Orthorhombic Ba2Fe3AgO6 from first principles

The starting structure is that of LiBa2Cu3O6 (Fmmm), with Cu replaced by Fe, and Li replaced by Ag.

Method
VASP relaxed the atoms and the lattice in PBE+U, with PBE PAW potentials (O, Fe_pv, Ag, Ba_sv_GW), a 520 eV cutoff, Gaussian smearing of 0.05 eV, U = 5.3 eV on Fe d and 4×4×4 k-points along the computed cell's own vectors. r2SCAN was run once at that geometry, with no U, from the same starting spins. The spins are collinear and spin–orbit coupling is left out, so no moment has an orbital part. An atom's moment is the part within a sphere round it, so the atoms' moments needn't add up to the cell's. In a test, such moments on V to Ni lay typically 0.2 to 0.4 μB from measured ordered moments. In a test, a search of spin orders like the one below ended with antiparallel spins for three in four known antiferromagnets, and with parallel ones for seven in eight ferromagnets.

Computing times, on virtual CPUs of a shared Intel Xeon server
Method | k-points | Work | Runs | Total CPU time
PBE+U (VASP) | 4×4×4 | 1 cell of 24 atoms, relaxed | 8 | 15 h
r2SCAN (VASP) | 4×4×4 | 1 cell of 24 atoms, fixed geometry | 1 | 3.6 h
A total includes any relaxation, mostly from another method's geometry, and further runs for band edges, spin states, other properties or references, whose cells and meshes can differ.

The PBE+U formation energy is against the pure elements, each relaxed by the same method but with no U on Fe. It includes the fitted corrections of Wang et al. (2021) that the Materials Project uses: −0.687 eV for each O and −2.256 eV for each Fe. In a test on known compounds, such values lay typically 0.05 eV per atom from measured enthalpies, and over 0.18 in one case of ten. It doesn't show whether the crystal is stable against other compounds.

Structure
The crystal is orthorhombic (Fmmm). Its 24-atom cell in POSCAR format:
Ba2Fe3AgO6
1.0
0 5.8463 7.4609
4.3229 0 7.4609
4.3229 5.8463 0
O Fe Ag Ba
12 6 2 4
Direct
0.9032 0.2755 0.3224
0.4989 0.3224 0.2755
0.6776 0.5011 0.0968
0.7245 0.0968 0.5011
0.0968 0.7245 0.6776
0.5011 0.6776 0.7245
0.9397 0.6945 0.3055
0.0603 0.3055 0.6945
0.3224 0.4989 0.9032
0.2755 0.9032 0.4989
0.6945 0.9397 0.0603
0.3055 0.0603 0.9397
0.9972 0.3034 0.0028
0.6966 0.0028 0.3034
0.0028 0.6966 0.9972
0.3034 0.9972 0.6966
0.6873 0.3127 0.3127
0.3127 0.6873 0.6873
0.6751 0.6751 0.3249
0.3249 0.3249 0.6751
0.75 0.75 0.75
0.25 0.25 0.25
0.2361 0.7639 0.2361
0.7639 0.2361 0.7639

Spin moments in μB, in the same order of atoms:
PBE+U: 0.06 0.06 0.06 0.06 −0.06 −0.06 0.00 0.00 −0.06 −0.06 0.00 0.00 3.70 3.70 −3.70 −3.70 −2.99 2.99 0.00 0.00 0.00 0.00 0.00 0.00
r2SCAN: −0.04 −0.04 −0.04 −0.04 0.04 0.04 0.00 0.00 0.04 0.04 0.00 0.00 −3.57 −3.57 3.57 3.57 2.69 −2.69 0.00 0.00 0.00 0.00 0.00 0.00

Results
Net spin moment of the 24-atom cell: PBE+U gives 0.00 μB, r2SCAN gives 0.01 μB
Formation energy: PBE+U gives −1.820 eV/atom
Volume: PBE+U gives 15.71 Å³ per atom

In PBE+U the state given has antiparallel spins that cancel, and a gap at the computed k-points. Its spins started with sizes of 5 μB on Fe. The crystal was first relaxed from a start with parallel spins, and two other patterns of signs were then tried at that geometry. The lower lay 41 meV per atom of Fe below the first state, so it was relaxed in its turn and is the one given. The first had parallel spins, with a net moment of 22.00 μB for this cell. An order that wasn't tried may lie lower. The relaxation kept the symmetry of the atoms and their starting spins. Any distortions of under 0.02 Å were then averaged out.